Zn2Sn2SSe2Te (Pmm2)

This crystal was modelled from Pb4SSe2Te (Pmm2; itself made from PbSe by substitution) by replacing 50% of the Pb by Sn in an ordered pattern, then replacing Pb by Zn.

Our DFT code relaxed the cell in r2SCAN, with our DFT code's soft PAW datasets, plane waves to 500 eV, Gaussian smearing of 0.1 eV. A copy was also relaxed with PBEsol (our DFT code) and the machine-learned potential PET-MAD-S 1.6.

Computing times, on virtual CPUs of a shared AMD EPYC server
Method | k-points | One run
r2SCAN (our DFT code) | 9×7×5 | 2.2 min on 1 CPU
PBEsol (our DFT code) | 9×7×5 | 64 s on 1 CPU
MS-B86bl (VASP) | 9×7×5 | not given
r2SCAN+SOC (our DFT code) | 9×7×5 | 2.4 min on 2 CPUs
HSE06 (our DFT code) | 9×7×5 | 85 s on 8 CPUs
PET-MAD-S 1.6 | n/a | under 1 s on 1 CPU
One run is the wall time to compute the 8-atom cell from scratch, at fixed geometry with those k-points, plus any analysis of its bands, orbitals and charges, which differs between methods.

A machine-learned potential finds that this structure, once disturbed, distorts and gains at least 130 meV per atom. The formation energy's elemental references include the S8 molecule. The density of states is a broadened average over interpolated bands, and can be 20% or more from the value at the Fermi level itself.

Property | r2SCAN | PBEsol | PET-MAD-S 1.6
Formation energy (eV/atom) | −0.345 | −0.321 | −0.358
Volume per atom (Å³) | 23.55 | 22.85 | 23.60
Density of states at E_F (states/eV per atom) | 0.23 | 0.25 | n/a
Highest phonon at Γ (cm⁻¹) | 209 | 212 | 205

It has no band gap in r2SCAN. It has none in HSE06 either.

At 0 K, r2SCAN finds it unstable, with imaginary vibration at the zone centre (down to 116i cm⁻¹).

The crystal is orthorhombic (Pmm2). Its primitive cell in POSCAR format:
Zn2Sn2SSe2Te
1.0
3.9983 0 0
0 5.8988 0
0 0 7.9881
S Se Te Zn Sn
1 2 1 2 2
Direct
0 0.5 0.4999
0 0.5 0.0008
0.5 0 0.2549
0.5 0 0.7472
0 0 0.0127
0 0 0.486
0.5 0.5 0.2585
0.5 0.5 0.7399